SrCu2GeSe4 (I-42m)

SrCu2GeSe4 was built from CaCu2GeS4 (I-42m) by replacing Ca by Sr, then replacing S by Se.

Structure relaxed by PBEsol in the program VASP. Also run on that structure: the hybrid HSE06 (VASP). Relaxed separately: the machine-learned potential SevenNet-l3i5 and r2SCAN (VASP).

Computing times, on virtual CPUs of a shared Intel Xeon server
Method | k-points | One run
PBEsol (VASP) | 5×5×5 | 1.8 min on 1 CPU
r2SCAN (VASP) | 5×5×5 | 5.2 min on 2 CPUs
TM (VASP) | 5×5×5 | 2.5 min on 8 CPUs
HSE06 (VASP) | 6×6×6 | 17 min on 16 CPUs
SevenNet-l3i5 | n/a | under 1 s on 1 CPU
One run is the wall time to compute the 8-atom cell from scratch, at fixed geometry with those k-points, plus any analysis of its bands, orbitals and charges, which differs between methods. HSE06 (VASP) takes its exact exchange from every second k-point along each axis.

Tetragonal, I-42m (No. 121), with a = 6.574 Å, c = 8.477 Å
Se 8i (0.295, 0.295, 0.166)
Sr 2a (0, 0, 0)
Cu 4d (0, 1/2, 1/4)
Ge 2b (0, 0, 1/2)

Sr has 8 Se at 3.08 to 3.41 Å; Cu has 4 Se at 2.47 Å; Ge has 4 Se at 2.37 Å.

Band gap (eV): PBEsol gives 0.08, HSE06 gives 1.01, r2SCAN gives 0.58
Formation energy (eV/atom): PBEsol gives −0.632, SevenNet-l3i5 gives −0.658, r2SCAN gives −0.767
Volume per atom (Å³): PBEsol gives 22.90, SevenNet-l3i5 gives 24.18, r2SCAN gives 23.60
Bulk modulus (GPa): PBEsol gives 49, SevenNet-l3i5 gives 40
Harmonic-mean hole mass (m_e): r2SCAN gives 0.63
Shear modulus (GPa): PBEsol gives 13, SevenNet-l3i5 gives 10
Debye temperature from elasticity (K): PBEsol gives 185, SevenNet-l3i5 gives 165
Highest TO phonon at Γ (cm⁻¹): PBEsol gives 276, SevenNet-l3i5 gives 254

A sample of this composition has been made, with a cell that fits Ama2 (Tampier et al., 2001).

At 0 K, PBEsol finds no imaginary vibration at the zone centre.